Relaxed structures: Ca6MgCd3Ga2

In Ca6MgCd3Ga2, a fraction x of the Ga atoms was replaced by In. Every composition used one cell of 12 atoms with 2 of these sites, and the atoms and the lattice relaxed.

Ca6MgCd3Ga2 (I4mm), relaxed in r2SCAN (our DFT code):
{"group": "I4mm", "cell": {"a": 5.319, "c": 22.913}, "sites": [["Ca", "4b", 0, 0.5, 0.003], ["Ca", "4b", 0, 0.5, 0.1723], ["Ca", "4b", 0, 0.5, 0.3246], ["Cd", "2a", 0, 0, 0.0866], ["Cd", "2a", 0, 0, 0.4136], ["Cd", "2a", 0, 0, 0.5882], ["Ga", "2a", 0, 0, 0.2484], ["Ga", "2a", 0, 0, 0.7505], ["Mg", "2a", 0, 0, 0.9129]]}

Ca6MgCd3Ga2 (I4mm), relaxed in PBEsol (our DFT code):
{"group": "I4mm", "cell": {"a": 5.253, "c": 22.677}, "sites": [["Ca", "4b", 0, 0.5, 0.0031], ["Ca", "4b", 0, 0.5, 0.1719], ["Ca", "4b", 0, 0.5, 0.325], ["Cd", "2a", 0, 0, 0.0869], ["Cd", "2a", 0, 0, 0.4136], ["Cd", "2a", 0, 0, 0.5882], ["Ga", "2a", 0, 0, 0.2483], ["Ga", "2a", 0, 0, 0.7502], ["Mg", "2a", 0, 0, 0.913]]}

Ca6MgCd3Ga2 (I4mm), relaxed in r2SCAN+D3(BJ) (our DFT code):
{"group": "I4mm", "cell": {"a": 5.274, "c": 22.692}, "sites": [["Ca", "4b", 0, 0.5, 0.0028], ["Ca", "4b", 0, 0.5, 0.1722], ["Ca", "4b", 0, 0.5, 0.3249], ["Cd", "2a", 0, 0, 0.0865], ["Cd", "2a", 0, 0, 0.4136], ["Cd", "2a", 0, 0, 0.5881], ["Ga", "2a", 0, 0, 0.2485], ["Ga", "2a", 0, 0, 0.7505], ["Mg", "2a", 0, 0, 0.9129]]}

Ca6MgCd3Ga2 (I4mm), relaxed in r2SCAN-L (VASP):
{"group": "I4mm", "cell": {"a": 5.312, "c": 22.719}, "sites": [["Ca", "4b", 0, 0.5, 0.0019], ["Ca", "4b", 0, 0.5, 0.1727], ["Ca", "4b", 0, 0.5, 0.3253], ["Cd", "2a", 0, 0, 0.0863], ["Cd", "2a", 0, 0, 0.4138], ["Cd", "2a", 0, 0, 0.5876], ["Ga", "2a", 0, 0, 0.2482], ["Ga", "2a", 0, 0, 0.752], ["Mg", "2a", 0, 0, 0.9121]]}

Ca6MgCd3Ga2 (I4mm), relaxed in HSE06 (our DFT code):
{"group": "I4mm", "cell": {"a": 5.367, "c": 23.134}, "sites": [["Ca", "4b", 0, 0.5, 0.0025], ["Ca", "4b", 0, 0.5, 0.1724], ["Ca", "4b", 0, 0.5, 0.325], ["Cd", "2a", 0, 0, 0.0868], ["Cd", "2a", 0, 0, 0.4133], ["Cd", "2a", 0, 0, 0.5882], ["Ga", "2a", 0, 0, 0.2486], ["Ga", "2a", 0, 0, 0.7505], ["Mg", "2a", 0, 0, 0.9127]]}

Ca6MgCd3Ga2 (I4mm), relaxed in LDA (CP2K):
{"group": "I4mm", "cell": {"a": 5.175, "c": 22.561}, "sites": [["Ca", "4b", 0, 0.5, 0.0032], ["Ca", "4b", 0, 0.5, 0.1721], ["Ca", "4b", 0, 0.5, 0.3247], ["Cd", "2a", 0, 0, 0.0869], ["Cd", "2a", 0, 0, 0.4138], ["Cd", "2a", 0, 0, 0.5879], ["Ga", "2a", 0, 0, 0.2483], ["Ga", "2a", 0, 0, 0.7503], ["Mg", "2a", 0, 0, 0.9129]]}

Ca6MgCd3InGa (I4mm), relaxed in PBEsol (our DFT code):
{"group": "I4mm", "cell": {"a": 5.334, "c": 22.602}, "sites": [["Ca", "4b", 0, 0.5, 0.0027], ["Ca", "4b", 0, 0.5, 0.1684], ["Ca", "4b", 0, 0.5, 0.3287], ["Cd", "2a", 0, 0, 0.0851], ["Cd", "2a", 0, 0, 0.4149], ["Cd", "2a", 0, 0, 0.5865], ["Ga", "2a", 0, 0, 0.7506], ["In", "2a", 0, 0, 0.2486], ["Mg", "2a", 0, 0, 0.9147]]}

Ca6MgCd3InGa (I4mm), relaxed in N12 (VASP):
{"group": "I4mm", "cell": {"a": 5.353, "c": 22.677}, "sites": [["Ca", "4b", 0, 0.5, 0.0025], ["Ca", "4b", 0, 0.5, 0.1692], ["Ca", "4b", 0, 0.5, 0.328], ["Cd", "2a", 0, 0, 0.0865], ["Cd", "2a", 0, 0, 0.4143], ["Cd", "2a", 0, 0, 0.587], ["Ga", "2a", 0, 0, 0.7502], ["In", "2a", 0, 0, 0.2487], ["Mg", "2a", 0, 0, 0.9139]]}

Ca6MgCd3InGa (I4mm), relaxed in r2SCAN+D3(BJ) (our DFT code):
{"group": "I4mm", "cell": {"a": 5.364, "c": 22.552}, "sites": [["Ca", "4b", 0, 0.5, 0.0024], ["Ca", "4b", 0, 0.5, 0.1688], ["Ca", "4b", 0, 0.5, 0.3287], ["Cd", "2a", 0, 0, 0.0847], ["Cd", "2a", 0, 0, 0.4148], ["Cd", "2a", 0, 0, 0.5864], ["Ga", "2a", 0, 0, 0.7511], ["In", "2a", 0, 0, 0.2487], ["Mg", "2a", 0, 0, 0.9145]]}

Ca6MgCd3InGa (I4mm), relaxed in HSE06 (our DFT code):
{"group": "I4mm", "cell": {"a": 5.467, "c": 22.878}, "sites": [["Ca", "4b", 0, 0.5, 0.002], ["Ca", "4b", 0, 0.5, 0.169], ["Ca", "4b", 0, 0.5, 0.3288], ["Cd", "2a", 0, 0, 0.0851], ["Cd", "2a", 0, 0, 0.4146], ["Cd", "2a", 0, 0, 0.5864], ["Ga", "2a", 0, 0, 0.751], ["In", "2a", 0, 0, 0.2489], ["Mg", "2a", 0, 0, 0.9142]]}

Ca6MgCd3InGa (I4mm), relaxed in LDA (CP2K):
{"group": "I4mm", "cell": {"a": 5.257, "c": 22.44}, "sites": [["Ca", "4b", 0, 0.5, 0.0029], ["Ca", "4b", 0, 0.5, 0.1689], ["Ca", "4b", 0, 0.5, 0.328], ["Cd", "2a", 0, 0, 0.0857], ["Cd", "2a", 0, 0, 0.415], ["Cd", "2a", 0, 0, 0.5862], ["Ga", "2a", 0, 0, 0.7506], ["In", "2a", 0, 0, 0.2484], ["Mg", "2a", 0, 0, 0.9145]]}

Ca6MgCd3In2 (I4mm), relaxed in r2SCAN+D3(BJ) (our DFT code):
{"group": "I4mm", "cell": {"a": 5.397, "c": 22.816}, "sites": [["Ca", "4b", 0, 0.5, 0.0023], ["Ca", "4b", 0, 0.5, 0.1655], ["Ca", "4b", 0, 0.5, 0.3322], ["Cd", "2a", 0, 0, 0.0828], ["Cd", "2a", 0, 0, 0.4163], ["Cd", "2a", 0, 0, 0.585], ["In", "2a", 0, 0, 0.2489], ["In", "2a", 0, 0, 0.7504], ["Mg", "2a", 0, 0, 0.9165]]}

Ca6MgCd3In2 (I4mm), relaxed in HSE06 (our DFT code):
{"group": "I4mm", "cell": {"a": 5.483, "c": 23.264}, "sites": [["Ca", "4b", 0, 0.5, 0.002], ["Ca", "4b", 0, 0.5, 0.1659], ["Ca", "4b", 0, 0.5, 0.3322], ["Cd", "2a", 0, 0, 0.0831], ["Cd", "2a", 0, 0, 0.4162], ["Cd", "2a", 0, 0, 0.5849], ["In", "2a", 0, 0, 0.249], ["In", "2a", 0, 0, 0.7504], ["Mg", "2a", 0, 0, 0.9164]]}
